Relaxed structures: CoCr2Te4

The outermost plane of Te on both faces of a (001) film of CoCr2Te4 was replaced by S or Se. The film has 14 atoms in its cell. They relaxed, at the in-plane lattice that an earlier step gave it.

A (001) film of CoCr2Te4, about 12 Å thick (on the ordered crystal's own axes), spin-polarized, relaxed in PBEsol:
14
Lattice="3.9424 0 0 -1.9712 6.5159 0 0 0 24.0343" pbc="T T F"
Te 1.971 3.008 6.603
Cr 1.971 0.751 7.731
Te 0 4.791 8.816
Co 1.971 3.133 9.183
Te 0 1.312 9.37
Cr 1.971 5.455 10.676
Te 1.971 3.05 11.766
Te 0 6.252 12.269
Cr 0 3.847 13.359
Te 0 1.474 14.664
Co 0 6.169 14.851
Te 1.971 4.511 15.218
Cr 1.971 2.035 16.303
Te 0 6.293 17.432

A (001) film of CoCr2Te4, about 12 Å thick (on the ordered crystal's own axes), with S for the outermost Te, spin-polarized, relaxed in PBEsol:
14
Lattice="3.9424 0 0 -1.9712 6.5159 0 0 0 23.8283" pbc="T T F"
S 1.971 2.859 6.869
Cr 1.971 0.87 7.651
Te 0 4.821 8.675
Co 1.971 3.155 9.081
Te 0 1.323 9.306
Cr 1.971 5.456 10.551
Te 1.971 3.067 11.666
Te 0 6.235 12.162
Cr 0 3.846 13.277
Te 0 1.463 14.522
Co 0 6.147 14.747
Te 1.971 4.481 15.153
Cr 1.971 1.916 16.178
S 0 6.443 16.959

A (001) film of CoCr2Te4, about 12 Å thick (on the ordered crystal's own axes), with Se for the outermost Te, spin-polarized, relaxed in PBEsol:
14
Lattice="3.9424 0 0 -1.9712 6.5159 0 0 0 23.8283" pbc="T T F"
Se 1.971 2.914 6.72
Cr 1.971 0.82 7.638
Te 0 4.804 8.683
Co 1.971 3.147 9.095
Te 0 1.32 9.29
Cr 1.971 5.454 10.555
Te 1.971 3.062 11.671
Te 0 6.24 12.158
Cr 0 3.848 13.273
Te 0 1.466 14.538
Co 0 6.154 14.733
Te 1.971 4.497 15.145
Cr 1.971 1.966 16.191
Se 0 6.388 17.108
